Cs2K4Co2O5 (P42/mnm)

The starting structure is that of K6Co2O5 (P42/mnm), with the K on one of its sites replaced by Cs.

Method
VASP relaxed the atoms and the lattice in PBE+U, with PBE PAW potentials (O, K_sv, Co, Cs_sv), a 520 eV cutoff, Gaussian smearing of 0.05 eV, U = 3.32 eV on Co d and 3×3×2 k-points along the computed cell's own vectors. r2SCAN was run once at that geometry, with no U, from the same starting spins. The spins are collinear and spin–orbit coupling is left out, so no moment has an orbital part. An atom's moment is the part within a sphere round it, so the atoms' moments needn't add up to the cell's. In a test, such moments on V to Ni lay typically 0.2 to 0.4 μB from measured ordered moments. In a test, a search of spin orders like the one below ended with antiparallel spins for three in four known antiferromagnets, and with parallel ones for seven in eight ferromagnets.

Computing times, on virtual CPUs of a shared Intel Xeon server
Method | k-points | Work | Runs | Total CPU time
PBE+U (VASP) | 3×3×2 | 1 cell of 26 atoms, relaxed | 6 | 2.2 h
r2SCAN (VASP) | 3×3×2 | 1 cell of 26 atoms, fixed geometry | 1 | 57 min
A total includes any relaxation, mostly from another method's geometry, and further runs for band edges, spin states, other properties or references, whose cells and meshes can differ.

The PBE+U formation energy is against the pure elements, each relaxed by the same method but with no U on Co. It includes the fitted corrections of Wang et al. (2021) that the Materials Project uses: −0.687 eV for each O and −1.638 eV for each Co. In a test on known compounds, such values lay typically 0.05 eV per atom from measured enthalpies, and over 0.18 in one case of ten. It doesn't show whether the crystal is stable against other compounds.

Results
Net spin moment of the 26-atom cell: PBE+U gives 0.00 μB, r2SCAN gives 0.00 μB
Formation energy: PBE+U gives −1.435 eV/atom
Volume: PBE+U gives 21.73 Å³ per atom

In PBE+U the state given has antiparallel spins that cancel, and a gap at the computed k-points. Its spins started with sizes of 4 μB on Co. The crystal was first relaxed from a start with parallel spins, and two other patterns of signs were then tried at that geometry. The lower lay 54 meV per atom of Co below the first state, so it was relaxed in its turn and is the one given. The first had parallel spins, with a net moment of 12.00 μB for this cell. An order that wasn't tried may lie lower. The relaxation kept the symmetry of the atoms and their starting spins. Any distortions of under 0.02 Å were then averaged out.

Structure
The crystal is tetragonal (P42/mnm). Its 26-atom cell in fractional coordinates:
a, b, c = 6.936, 6.936, 11.746 Å; α, β, γ = 90°, 90°, 90°
O 0 0 0.5
O 0.5 0.5 0
O 0.774 0.774 0.1428
O 0.726 0.274 0.3572
O 0.774 0.774 0.8572
O 0.726 0.274 0.6428
O 0.226 0.226 0.1428
O 0.226 0.226 0.8572
O 0.274 0.726 0.6428
O 0.274 0.726 0.3572
K 0.5 0.5 0.7765
K 0 0 0.2765
K 0 0 0.7235
K 0.5 0.5 0.2235
K 0.5 0 0.75
K 0 0.5 0.25
K 0 0.5 0.75
K 0.5 0 0.25
Co 0.2 0.8 0.5
Co 0.7 0.7 0
Co 0.8 0.2 0.5
Co 0.3 0.3 0
Cs 0.8088 0.1912 0
Cs 0.1912 0.8088 0
Cs 0.3088 0.3088 0.5
Cs 0.6912 0.6912 0.5

Spin moments in μB, in the same order of atoms:
PBE+U: 0.00 0.00 0.14 −0.14 0.14 −0.14 −0.14 −0.14 0.14 0.14 0.00 0.00 0.00 0.00 0.00 0.00 0.00 0.00 2.51 2.51 −2.51 −2.51 0.00 0.00 0.00 0.00
r2SCAN: 0.00 0.00 0.19 −0.19 0.19 −0.19 −0.19 −0.19 0.19 0.19 0.00 0.00 0.00 0.00 0.00 0.00 0.00 0.00 2.44 2.44 −2.44 −2.44 0.00 0.00 0.00 0.00